Relaxed structures: MgCdHgSe3

One point defect at a time was put into MgCdHgSe3: Mg vacancy; Hg-on-Mg antisite. The perfect cell has 24 atoms. Its lattice was held, and the atoms relaxed.

A neutral Mg vacancy in MgCdHgSe3 (P3m1), 24-atom cell, spin-polarized, relaxed in r2SCAN (VASP):
{"group": "P3m1", "cell": {"a": 8.626, "c": 10.513}, "sites": [["Cd", "1b", "1/3", "2/3", 0.0079], ["Cd", "3d", 0.3216, 0.1608, 0.0085], ["Hg", "1c", "2/3", "1/3", 0.6683], ["Hg", "3d", 0.1676, 0.3351, 0.6468], ["Mg", "3d", 0.0002, 0.5001, 0.338], ["Se", "1a", 0, 0, 0.1093], ["Se", "1b", "1/3", "2/3", 0.7519], ["Se", "1c", "2/3", "1/3", 0.4116], ["Se", "3d", 0.1659, 0.3318, 0.4014], ["Se", "3d", 0.3276, 0.1638, 0.7533], ["Se", "3d", 0.5012, 0.0025, 0.0901]]}

A neutral Mg vacancy in MgCdHgSe3 (P3m1), 24-atom cell, spin-polarized, relaxed in PBEsol (VASP):
{"group": "P3m1", "cell": {"a": 8.59, "c": 10.433}, "sites": [["Cd", "1b", "1/3", "2/3", 0.0061], ["Cd", "3d", 0.3209, 0.1605, 0.0092], ["Hg", "1c", "2/3", "1/3", 0.6678], ["Hg", "3d", 0.1672, 0.3343, 0.6463], ["Mg", "3d", 0.0045, 0.5023, 0.3409], ["Se", "1a", 0, 0, 0.1117], ["Se", "1b", "1/3", "2/3", 0.7494], ["Se", "1c", "2/3", "1/3", 0.4121], ["Se", "3d", 0.1604, 0.3207, 0.4001], ["Se", "3d", 0.3276, 0.1638, 0.7533], ["Se", "3d", 0.501, 0.002, 0.0892]]}

A neutral Hg-on-Mg antisite in MgCdHgSe3 (P3m1), 24-atom cell, relaxed in r2SCAN (VASP):
{"group": "P3m1", "cell": {"a": 8.626, "c": 10.513}, "sites": [["Cd", "1b", "1/3", "2/3", 0.0076], ["Cd", "3d", 0.3371, 0.1685, 0.0023], ["Hg", "1a", 0, 0, 0.3332], ["Hg", "1c", "2/3", "1/3", 0.6583], ["Hg", "3d", 0.1673, 0.3346, 0.6637], ["Mg", "3d", 0.5009, 0.0017, 0.3358], ["Se", "1a", 0, 0, 0.0787], ["Se", "1b", "1/3", "2/3", 0.7561], ["Se", "1c", "2/3", "1/3", 0.4044], ["Se", "3d", 0.1716, 0.3431, 0.4099], ["Se", "3d", 0.3347, 0.1674, 0.7504], ["Se", "3d", 0.5003, 0.0007, 0.0918]]}

A neutral Hg-on-Mg antisite in MgCdHgSe3 (P3m1), 24-atom cell, relaxed in PBEsol (VASP):
{"group": "P3m1", "cell": {"a": 8.59, "c": 10.433}, "sites": [["Cd", "1b", "1/3", "2/3", 0.0068], ["Cd", "3d", 0.337, 0.1685, 0.0023], ["Hg", "1a", 0, 0, 0.3324], ["Hg", "1c", "2/3", "1/3", 0.6597], ["Hg", "3d", 0.1672, 0.3343, 0.6647], ["Mg", "3d", 0.5007, 0.0014, 0.3361], ["Se", "1a", 0, 0, 0.0781], ["Se", "1b", "1/3", "2/3", 0.755], ["Se", "1c", "2/3", "1/3", 0.4057], ["Se", "3d", 0.1704, 0.3408, 0.4108], ["Se", "3d", 0.3346, 0.1673, 0.7503], ["Se", "3d", 0.5002, 0.0004, 0.09]]}
